Relaxed structures: ScRhGaAl4

In ScRhGaAl4, every Ga atom was replaced by Ge, In or Sn. Each began in the structure of ScRhGaAl4, and the atoms and the lattice relaxed within its symmetry.

ScRhGaAl4 (P4/mmm), relaxed in r2SCAN (our DFT code):
{"group": "P4/mmm", "cell": {"a": 4.185, "c": 6.695}, "sites": [["Al", "4i", 0, 0.5, 0.2975], ["Ga", "1c", 0.5, 0.5, 0], ["Rh", "1b", 0, 0, 0.5], ["Sc", "1a", 0, 0, 0]]}

ScRhGaAl4 (P4/mmm), relaxed in PBEsol (our DFT code):
{"group": "P4/mmm", "cell": {"a": 4.166, "c": 6.685}, "sites": [["Al", "4i", 0, 0.5, 0.2964], ["Ga", "1c", 0.5, 0.5, 0], ["Rh", "1b", 0, 0, 0.5], ["Sc", "1a", 0, 0, 0]]}

ScRhGaAl4 (P4/mmm), relaxed in LDA (VASP):
{"group": "P4/mmm", "cell": {"a": 4.132, "c": 6.635}, "sites": [["Al", "4i", 0, 0.5, 0.2955], ["Ga", "1c", 0.5, 0.5, 0], ["Rh", "1b", 0, 0, 0.5], ["Sc", "1a", 0, 0, 0]]}

ScRhGaAl4 (P4/mmm), relaxed in MS0 (VASP):
{"group": "P4/mmm", "cell": {"a": 4.187, "c": 6.733}, "sites": [["Al", "4i", 0, 0.5, 0.2981], ["Ga", "1c", 0.5, 0.5, 0], ["Rh", "1b", 0, 0, 0.5], ["Sc", "1a", 0, 0, 0]]}

ScRhGaAl4 (P4/mmm), relaxed in HSE06 (our DFT code):
{"group": "P4/mmm", "cell": {"a": 4.185, "c": 6.698}, "sites": [["Al", "4i", 0, 0.5, 0.2983], ["Ga", "1c", 0.5, 0.5, 0], ["Rh", "1b", 0, 0, 0.5], ["Sc", "1a", 0, 0, 0]]}

ScRhGeAl4 (P4/mmm), relaxed in PBEsol (our DFT code):
{"group": "P4/mmm", "cell": {"a": 4.179, "c": 6.663}, "sites": [["Al", "4i", 0, 0.5, 0.2974], ["Ge", "1c", 0.5, 0.5, 0], ["Rh", "1b", 0, 0, 0.5], ["Sc", "1a", 0, 0, 0]]}

ScRhGeAl4 (P4/mmm), relaxed in LDA (VASP):
{"group": "P4/mmm", "cell": {"a": 4.148, "c": 6.611}, "sites": [["Al", "4i", 0, 0.5, 0.2966], ["Ge", "1c", 0.5, 0.5, 0], ["Rh", "1b", 0, 0, 0.5], ["Sc", "1a", 0, 0, 0]]}

ScRhGeAl4 (P4/mmm), relaxed in MS0 (VASP):
{"group": "P4/mmm", "cell": {"a": 4.202, "c": 6.712}, "sites": [["Al", "4i", 0, 0.5, 0.299], ["Ge", "1c", 0.5, 0.5, 0], ["Rh", "1b", 0, 0, 0.5], ["Sc", "1a", 0, 0, 0]]}

ScRhGeAl4 (P4/mmm), relaxed in HSE06 (our DFT code):
{"group": "P4/mmm", "cell": {"a": 4.186, "c": 6.702}, "sites": [["Al", "4i", 0, 0.5, 0.3002], ["Ge", "1c", 0.5, 0.5, 0], ["Rh", "1b", 0, 0, 0.5], ["Sc", "1a", 0, 0, 0]]}

ScRhInAl4 (P4/mmm), relaxed in PBEsol (our DFT code):
{"group": "P4/mmm", "cell": {"a": 4.248, "c": 6.802}, "sites": [["Al", "4i", 0, 0.5, 0.3033], ["In", "1c", 0.5, 0.5, 0], ["Rh", "1b", 0, 0, 0.5], ["Sc", "1a", 0, 0, 0]]}

ScRhInAl4 (P4/mmm), relaxed in LDA (VASP):
{"group": "P4/mmm", "cell": {"a": 4.214, "c": 6.749}, "sites": [["Al", "4i", 0, 0.5, 0.3025], ["In", "1c", 0.5, 0.5, 0], ["Rh", "1b", 0, 0, 0.5], ["Sc", "1a", 0, 0, 0]]}

ScRhInAl4 (P4/mmm), relaxed in MS0 (VASP):
{"group": "P4/mmm", "cell": {"a": 4.267, "c": 6.85}, "sites": [["Al", "4i", 0, 0.5, 0.3048], ["In", "1c", 0.5, 0.5, 0], ["Rh", "1b", 0, 0, 0.5], ["Sc", "1a", 0, 0, 0]]}

ScRhInAl4 (P4/mmm), relaxed in HSE06 (our DFT code):
{"group": "P4/mmm", "cell": {"a": 4.268, "c": 6.811}, "sites": [["Al", "4i", 0, 0.5, 0.3046], ["In", "1c", 0.5, 0.5, 0], ["Rh", "1b", 0, 0, 0.5], ["Sc", "1a", 0, 0, 0]]}

ScRhSnAl4 (P4/mmm), relaxed in PBEsol (our DFT code):
{"group": "P4/mmm", "cell": {"a": 4.259, "c": 6.808}, "sites": [["Al", "4i", 0, 0.5, 0.3047], ["Rh", "1b", 0, 0, 0.5], ["Sc", "1a", 0, 0, 0], ["Sn", "1c", 0.5, 0.5, 0]]}

ScRhSnAl4 (P4/mmm), relaxed in LDA (VASP):
{"group": "P4/mmm", "cell": {"a": 4.226, "c": 6.758}, "sites": [["Al", "4i", 0, 0.5, 0.3041], ["Rh", "1b", 0, 0, 0.5], ["Sc", "1a", 0, 0, 0], ["Sn", "1c", 0.5, 0.5, 0]]}

ScRhSnAl4 (P4/mmm), relaxed in MS0 (VASP):
{"group": "P4/mmm", "cell": {"a": 4.28, "c": 6.847}, "sites": [["Al", "4i", 0, 0.5, 0.306], ["Rh", "1b", 0, 0, 0.5], ["Sc", "1a", 0, 0, 0], ["Sn", "1c", 0.5, 0.5, 0]]}

ScRhSnAl4 (P4/mmm), relaxed in HSE06 (our DFT code):
{"group": "P4/mmm", "cell": {"a": 4.268, "c": 6.843}, "sites": [["Al", "4i", 0, 0.5, 0.3069], ["Rh", "1b", 0, 0, 0.5], ["Sc", "1a", 0, 0, 0], ["Sn", "1c", 0.5, 0.5, 0]]}

ScRhSnAl4 (P4/mmm), held on the lattice of ScRhGaAl4, relaxed in r2SCAN (our DFT code):
{"group": "P4/mmm", "cell": {"a": 4.185, "c": 6.695}, "sites": [["Al", "4i", 0, 0.5, 0.3034], ["Rh", "1b", 0, 0, 0.5], ["Sc", "1a", 0, 0, 0], ["Sn", "1c", 0.5, 0.5, 0]]}

ScRhSnAl4 (P4/mmm), held on the lattice of ScRhGaAl4, relaxed in PBEsol (our DFT code):
{"group": "P4/mmm", "cell": {"a": 4.166, "c": 6.685}, "sites": [["Al", "4i", 0, 0.5, 0.3026], ["Rh", "1b", 0, 0, 0.5], ["Sc", "1a", 0, 0, 0], ["Sn", "1c", 0.5, 0.5, 0]]}

ScRhSnAl4 (P4/mmm), held on the lattice of ScRhGaAl4, relaxed in LDA (VASP):
{"group": "P4/mmm", "cell": {"a": 4.131, "c": 6.637}, "sites": [["Al", "4i", 0, 0.5, 0.3019], ["Rh", "1b", 0, 0, 0.5], ["Sc", "1a", 0, 0, 0], ["Sn", "1c", 0.5, 0.5, 0]]}

ScRhSnAl4 (P4/mmm), held on the lattice of ScRhGaAl4, relaxed in MS0 (VASP):
{"group": "P4/mmm", "cell": {"a": 4.187, "c": 6.733}, "sites": [["Al", "4i", 0, 0.5, 0.3039], ["Rh", "1b", 0, 0, 0.5], ["Sc", "1a", 0, 0, 0], ["Sn", "1c", 0.5, 0.5, 0]]}

ScRhSnAl4 (P4/mmm), held on the lattice of ScRhGaAl4, relaxed in HSE06 (our DFT code):
{"group": "P4/mmm", "cell": {"a": 4.185, "c": 6.697}, "sites": [["Al", "4i", 0, 0.5, 0.3048], ["Rh", "1b", 0, 0, 0.5], ["Sc", "1a", 0, 0, 0], ["Sn", "1c", 0.5, 0.5, 0]]}
